Relaxed structures: LaS2

Films of LaS2 with (100) faces were cut to different thicknesses. Each has the bulk's composition, and bare surfaces. The in-plane lattice was held at the bulk's, and all atoms relaxed.

LaS2 (Pnma), relaxed in HSE06:
{"group": "Pnma", "cell": {"a": 8.154, "b": 16.349, "c": 4.152}, "sites": [["La", "8d", 0.1301, 0.1118, 0.2157], ["S", "4c", 0.0992, 0.25, 0.6577], ["S", "4c", 0.1057, 0.75, 0.6435], ["S", "8d", 0.1254, 0.5673, 0.2385]]}

LaS2 (Pnma), relaxed in r2SCAN+D3(BJ)-ATM:
{"group": "Pnma", "cell": {"a": 8.145, "b": 16.368, "c": 4.143}, "sites": [["La", "8d", 0.1299, 0.1118, 0.2173], ["S", "4c", 0.0991, 0.25, 0.6626], ["S", "4c", 0.1073, 0.75, 0.6417], ["S", "8d", 0.1254, 0.5672, 0.2385]]}

The (100) surface of LaS2 (Pnma), 4.0 Å film, relaxed in HSE06:
12
Lattice="16.3505 0 0 0 4.1544 0 0 0 15.0782" pbc="T T F"
S 8.48 1.046 6.088
S 16.045 1.046 6.088
S 12.263 1.051 6.476
S 4.088 2.455 6.603
La 9.966 3.091 7.149
La 14.559 3.091 7.149
La 1.791 1.063 7.929
La 6.384 1.063 7.929
S 12.263 1.699 8.475
S 4.088 3.103 8.602
S 0.305 3.108 8.99
S 7.87 3.108 8.99

The (100) surface of LaS2 (Pnma), 4.0 Å film, relaxed in PBEsol:
12
Lattice="16.1941 0 0 0 4.0817 0 0 0 15.0782" pbc="T T F"
S 8.397 1.025 6.112
S 15.894 1.025 6.112
S 12.146 0.969 6.34
S 4.049 2.668 6.686
La 9.904 3.04 7.163
La 14.387 3.04 7.163
La 1.807 1.042 7.916
La 6.29 1.042 7.916
S 12.146 1.414 8.393
S 4.049 3.112 8.738
S 0.3 3.056 8.966
S 7.797 3.056 8.966

The (100) surface of LaS2 (Pnma), 4.0 Å film, relaxed in r2SCAN:
12
Lattice="16.437 0 0 0 4.1641 0 0 0 15.0782" pbc="T T F"
S 8.515 1.047 6.094
S 16.141 1.047 6.094
S 12.328 0.991 6.346
S 4.109 2.638 6.695
La 10.03 3.099 7.13
La 14.625 3.099 7.13
La 1.812 1.065 7.948
La 6.407 1.065 7.948
S 12.328 1.526 8.383
S 4.109 3.173 8.733
S 0.296 3.117 8.984
S 7.922 3.117 8.984

The (100) surface of LaS2 (Pnma), 4.0 Å film, relaxed in r2SCAN+D3(BJ)-ATM:
12
Lattice="16.3786 0 0 0 4.1411 0 0 0 15.0782" pbc="T T F"
S 8.474 1.04 6.091
S 16.094 1.04 6.091
S 12.284 0.964 6.287
S 4.095 2.72 6.736
La 10.002 3.084 7.124
La 14.566 3.084 7.124
La 1.813 1.058 7.954
La 6.377 1.058 7.954
S 12.284 1.421 8.343
S 4.095 3.177 8.792
S 0.285 3.101 8.987
S 7.904 3.101 8.987

The (100) surface of LaS2 (Pnma), 8.0 Å film, relaxed in HSE06:
24
Lattice="16.3505 0 0 0 4.1544 0 0 0 19.0988" pbc="T T F"
S 4.088 3.23 6.299
S 8.634 1.024 6.358
S 15.891 1.024 6.358
S 12.263 3.344 6.383
La 2.151 1.121 7.131
La 6.025 1.121 7.131
La 9.66 3.083 7.94
La 14.865 3.083 7.94
S 12.263 0.449 7.996
S 1.296 3.158 8.897
S 6.879 3.158 8.897
S 4.088 1.131 9.52
S 12.263 3.208 9.579
S 9.472 1.081 10.201
S 15.054 1.081 10.201
S 4.088 2.527 11.103
La 1.485 1.005 11.159
La 6.69 1.005 11.159
La 10.326 3.198 11.968
La 14.2 3.198 11.968
S 4.088 1.267 12.716
S 0.459 3.102 12.741
S 7.716 3.102 12.741
S 12.263 1.153 12.8

The (100) surface of LaS2 (Pnma), 8.0 Å film, relaxed in PBEsol:
24
Lattice="16.1941 0 0 0 4.0817 0 0 0 19.0988" pbc="T T F"
S 4.049 3.161 6.31
S 8.579 0.996 6.393
S 15.712 0.996 6.393
S 12.146 3.294 6.419
La 2.123 1.091 7.123
La 5.974 1.091 7.123
S 12.146 0.504 8.021
La 9.592 3.021 7.991
La 14.699 3.021 7.991
S 1.286 3.094 8.896
S 6.811 3.094 8.896
S 4.049 1.126 9.464
S 12.146 3.166 9.635
S 9.383 1.054 10.203
S 14.908 1.054 10.203
La 1.495 0.98 11.108
La 6.602 0.98 11.108
S 4.049 2.545 11.078
La 10.221 3.132 11.975
La 14.071 3.132 11.975
S 4.049 1.254 12.679
S 0.482 3.037 12.706
S 7.615 3.037 12.706
S 12.146 1.12 12.789

The (100) surface of LaS2 (Pnma), 8.0 Å film, relaxed in r2SCAN:
24
Lattice="16.437 0 0 0 4.1641 0 0 0 19.0988" pbc="T T F"
S 4.109 3.237 6.281
S 8.683 1.026 6.356
S 15.973 1.026 6.356
S 12.328 3.356 6.367
La 2.164 1.123 7.115
La 6.054 1.123 7.115
La 9.712 3.089 7.944
La 14.943 3.089 7.944
S 12.328 0.451 7.984
S 1.301 3.165 8.888
S 6.918 3.165 8.888
S 4.109 1.135 9.5
S 12.328 3.217 9.599
S 9.519 1.083 10.211
S 15.136 1.083 10.211
S 4.109 2.533 11.115
La 1.494 1.007 11.155
La 6.725 1.007 11.155
La 10.383 3.205 11.984
La 14.273 3.205 11.984
S 4.109 1.274 12.732
S 0.464 3.108 12.743
S 7.754 3.108 12.743
S 12.328 1.155 12.818

The (100) surface of LaS2 (Pnma), 8.0 Å film, relaxed in r2SCAN+D3(BJ)-ATM:
24
Lattice="16.3786 0 0 0 4.1411 0 0 0 19.0988" pbc="T T F"
S 4.095 3.215 6.277
S 8.66 1.015 6.355
S 15.907 1.015 6.355
S 12.284 3.348 6.378
La 2.152 1.114 7.111
La 6.037 1.114 7.111
S 12.284 0.465 7.996
La 9.685 3.067 7.953
La 14.883 3.067 7.953
S 1.297 3.144 8.89
S 6.893 3.144 8.89
S 4.095 1.138 9.49
S 12.284 3.209 9.609
S 9.486 1.074 10.209
S 15.082 1.074 10.209
La 1.495 0.996 11.145
La 6.694 0.996 11.145
S 4.095 2.536 11.103
La 10.342 3.185 11.988
La 14.226 3.185 11.988
S 4.095 1.277 12.721
S 0.471 3.086 12.744
S 7.718 3.086 12.744
S 12.284 1.144 12.822

The (100) surface of LaS2 (Pnma), 12.1 Å film, relaxed in HSE06:
36
Lattice="16.3505 0 0 0 4.1544 0 0 0 23.1195" pbc="T T F"
S 9.045 0.95 6.397
S 15.481 0.95 6.397
S 12.263 3.712 6.425
S 4.088 3.583 6.484
La 1.706 1.184 6.823
La 6.47 1.184 6.823
S 12.263 0.71 8.148
La 10.047 2.988 8.154
La 14.478 2.988 8.154
S 4.088 0.512 8.312
S 1.141 3.122 8.632
S 7.034 3.122 8.632
S 9.264 1.045 10.423
S 15.262 1.045 10.423
S 12.263 2.729 10.575
La 1.793 0.898 10.794
La 6.382 0.898 10.794
S 4.088 2.645 10.836
S 12.263 1.51 12.283
La 9.968 3.256 12.326
La 14.557 3.256 12.326
S 4.088 1.426 12.544
S 1.089 3.11 12.697
S 7.086 3.11 12.697
S 9.316 1.032 14.488
S 15.21 1.032 14.488
S 12.263 3.643 14.807
La 1.872 1.166 14.966
La 6.303 1.166 14.966
S 4.088 3.445 14.971
La 9.881 2.97 16.297
La 14.645 2.97 16.297
S 12.263 0.571 16.635
S 4.088 0.443 16.695
S 0.87 3.204 16.723
S 7.306 3.204 16.723

The (100) surface of LaS2 (Pnma), 12.1 Å film, relaxed in PBEsol:
36
Lattice="16.1941 0 0 0 4.0817 0 0 0 23.1195" pbc="T T F"
S 8.922 0.975 6.484
S 15.369 0.975 6.484
S 12.146 3.694 6.512
S 4.049 3.499 6.698
La 1.754 1.198 6.903
La 6.343 1.198 6.903
S 12.146 0.764 8.239
La 9.928 2.986 8.229
La 14.363 2.986 8.229
S 4.049 0.647 8.592
S 1.129 3.093 8.704
S 6.968 3.093 8.704
S 9.191 1.031 10.423
S 15.101 1.031 10.423
S 12.146 2.76 10.564
La 1.768 0.894 10.79
La 6.329 0.894 10.79
S 4.049 2.607 10.851
S 12.146 1.475 12.269
La 9.865 3.188 12.33
La 14.426 3.188 12.33
S 4.049 1.322 12.556
S 1.094 3.051 12.697
S 7.004 3.051 12.697
S 9.226 0.988 14.415
S 15.065 0.988 14.415
S 12.146 3.435 14.528
La 1.831 1.096 14.891
La 6.266 1.096 14.891
S 4.049 3.317 14.88
La 9.851 2.883 16.216
La 14.441 2.883 16.216
S 12.146 0.582 16.422
S 4.049 0.388 16.608
S 0.825 3.106 16.635
S 7.272 3.106 16.635

The (100) surface of LaS2 (Pnma), 12.1 Å film, relaxed in r2SCAN:
36
Lattice="16.437 0 0 0 4.1641 0 0 0 23.1195" pbc="T T F"
S 9.084 0.966 6.394
S 15.571 0.966 6.394
S 12.328 3.728 6.424
S 4.109 3.588 6.484
La 1.725 1.192 6.807
La 6.494 1.192 6.807
S 12.328 0.721 8.151
La 10.095 3.005 8.156
La 14.56 3.005 8.156
S 4.109 0.538 8.329
S 1.146 3.13 8.626
S 7.072 3.13 8.626
S 9.314 1.044 10.423
S 15.342 1.044 10.423
S 12.328 2.749 10.577
La 1.799 0.901 10.781
La 6.419 0.901 10.781
S 4.109 2.649 10.827
S 12.328 1.515 12.292
La 10.018 3.263 12.338
La 14.637 3.263 12.338
S 4.109 1.415 12.543
S 1.095 3.12 12.696
S 7.123 3.12 12.696
S 9.365 1.035 14.494
S 15.291 1.035 14.494
S 12.328 3.626 14.791
La 1.877 1.16 14.964
La 6.342 1.16 14.964
S 4.109 3.443 14.968
La 9.943 2.972 16.313
La 14.712 2.972 16.313
S 12.328 0.576 16.636
S 4.109 0.436 16.695
S 0.866 3.198 16.726
S 7.353 3.198 16.726

The (100) surface of LaS2 (Pnma), 12.1 Å film, relaxed in r2SCAN+D3(BJ)-ATM:
36
Lattice="16.3786 0 0 0 4.1411 0 0 0 23.1195" pbc="T T F"
S 9.053 0.961 6.405
S 15.515 0.961 6.405
S 12.284 3.71 6.441
S 4.095 3.558 6.518
La 1.721 1.189 6.818
La 6.468 1.189 6.818
S 12.284 0.724 8.168
La 10.059 2.989 8.177
La 14.509 2.989 8.177
S 4.095 0.54 8.359
S 1.142 3.112 8.642
S 7.047 3.112 8.642
S 9.282 1.036 10.424
S 15.286 1.036 10.424
S 12.284 2.731 10.575
La 1.796 0.9 10.781
La 6.393 0.9 10.781
S 4.095 2.649 10.833
S 12.284 1.492 12.286
La 9.986 3.241 12.339
La 14.582 3.241 12.339
S 4.095 1.411 12.545
S 1.092 3.105 12.695
S 7.097 3.105 12.695
S 9.331 1.029 14.477
S 15.237 1.029 14.477
S 12.284 3.601 14.76
La 1.87 1.152 14.943
La 6.319 1.152 14.943
S 4.095 3.417 14.952
La 9.91 2.952 16.301
La 14.657 2.952 16.301
S 12.284 0.583 16.602
S 4.095 0.431 16.679
S 0.864 3.18 16.714
S 7.326 3.18 16.714
